In6BAs7 (R3m)

This crystal was derived from In6GaAs7 (R3m; itself made from InAs by substitution) by replacing Ga by B.

The geometry is from PBE (VASP, 520 eV cutoff) under symmetry constraints. Values from the machine-learned potential PET-MAD-S 1.6+D3(BJ) follow a separate relaxation.

Computing times, on virtual CPUs of a shared server
Method | k-points | One run
PBE (VASP) | 7×7×7 | 2.8 min on 12 CPUs
PET-MAD-S 1.6+D3(BJ) | n/a | under 1 s on 1 CPU
One run is the wall time to compute the 14-atom cell from scratch, at fixed geometry with those k-points, plus any analysis of its bands, orbitals and charges, which differs between methods.

A machine-learned potential finds that this structure, once disturbed, distorts and gains at least 39 meV per atom.

data_In6BAs7
_symmetry_space_group_name_H-M 'R3m'
_symmetry_Int_Tables_number 160
_cell_length_a 4.262
_cell_length_b 4.262
_cell_length_c 73.318
_cell_angle_alpha 90
_cell_angle_beta 90
_cell_angle_gamma 120
loop_
_atom_site_label
_atom_site_fract_x
_atom_site_fract_y
_atom_site_fract_z
B1 0 0 0.6803
As1 0 0 0.0054
As2 0 0 0.7085
As3 0 0 0.4246
As4 0 0 0.1407
As5 0 0 0.8568
As6 0 0 0.5729
As7 0 0 0.289
In1 0 0 0.3883
In2 0 0 0.1044
In3 0 0 0.8205
In4 0 0 0.5366
In5 0 0 0.2528
In6 0 0 0.9689

In has 4 As at 2.64 to 2.68 Å; B has 4 As at 2.06 to 2.53 Å.

Formation energy (eV/atom): PBE gives −0.046, PET-MAD-S 1.6+D3(BJ) gives −0.169
Volume per atom (Å³): PBE gives 27.46, PET-MAD-S 1.6+D3(BJ) gives 25.96
Bulk modulus (GPa): PET-MAD-S 1.6+D3(BJ) gives 60

It has no band gap in PBE.

At 0 K, PET-MAD-S 1.6+D3(BJ) finds it unstable, with imaginary vibration in a supercell of 56 atoms (down to 85i cm⁻¹).